Crystal record: NbSi2C3 (P63mc)

This crystal was derived from MoSi2C3 (P63mc; itself made from SiC by substitution) by replacing Mo by Nb.

Our DFT code relaxed the cell in r2SCAN, with our DFT code's soft PAW datasets, plane waves to 500 eV, Gaussian smearing of 0.1 eV. A copy was also relaxed with the hybrid HSE06 (our DFT code), PBEsol (our DFT code) and the hybrid HSE12+SOC (our DFT code).

Computing times, on virtual CPUs of a shared AMD EPYC server
Method | k-points | One run
r2SCAN (our DFT code) | 12×12×2 | 34 s on 1 CPU
PBEsol (our DFT code) | 12×12×2 | 30 s on 1 CPU
r2SCAN+SOC (our DFT code) | 12×12×2 | 2.5 min on 1 CPU
MS-PBEl (VASP) | 12×12×2 | not given
HSE12+SOC (our DFT code) | 11×11×2 | 2.1 min on 16 CPUs
HSE06 (our DFT code) | 11×11×2 | 70 s on 4 CPUs
PBEsol+DMFT (w2dynamics) | 14×14×2 | not given
One run is the wall time to compute the 12-atom cell from scratch, at fixed geometry with those k-points, plus any analysis of its bands, orbitals and charges, which differs between methods. DMFT's k-points and times are for primitive cells, which can have fewer atoms, and one run covers its bands and all the iterations of its loop.

The formation energy's elemental references include diamond-cubic C. HSE06 tends to make a metal's bands too wide and its moments too large, so a GGA is often nearer to measurement. HSE12+SOC tends to make a metal's bands too wide and its moments too large, so a GGA is often nearer to measurement. HSE12 is a refit of the screened hybrid HSE06, with more exact exchange. The density of states is a broadened average over interpolated bands, and can be 20% or more from the value at the Fermi level itself.

Hexagonal, P63mc (No. 186), with a = 3.156 Å, c = 16.180 Å
C 2a (0, 0, 0.3630), 2b (2/3, 1/3, 0.2087), 2b (1/3, 2/3, 0.0549)
Si 2b (2/3, 1/3, 0.3274), 2b (1/3, 2/3, 0.1719)
Nb 2a (0, 0, 0.4971)

Property | Method and value
Formation energy (eV/atom) | r2SCAN gives −0.075, HSE06 gives −0.006, PBEsol gives 0.017
Volume per atom (Å³) | r2SCAN gives 11.63, HSE06 gives 11.54, PBEsol gives 11.53, HSE12+SOC gives 11.50
Bulk modulus (GPa) | PBEsol gives 208
Density of states within 0.4 eV of E_F (states/eV per atom) | r2SCAN gives 0.31, HSE06 gives 0.26, PBEsol gives 0.33, HSE12+SOC gives 0.23
Shear modulus (GPa) | PBEsol gives 91
Debye temperature from elasticity (K) | PBEsol gives 667
Highest phonon at Γ (cm⁻¹) | PBEsol gives 801

It has no band gap in r2SCAN, and the states at the Fermi level are mainly Nb d. It has none in HSE12+SOC or HSE06 either. The machine-learned potential MACE-MPA-0 disagrees on the bulk modulus, giving 153 GPa. Dynamical mean-field theory (PBEsol+DMFT in w2dynamics; U = 3 eV and J = 0.48 eV on Nb d) describes the paramagnet at 600 K. Such results depend on U and J. The paramagnet is a Fermi liquid. It has a mass enhancement of 1.1 and no large unscreened d moment.

At 0 K, r2SCAN finds no imaginary vibration in a supercell of 600 atoms.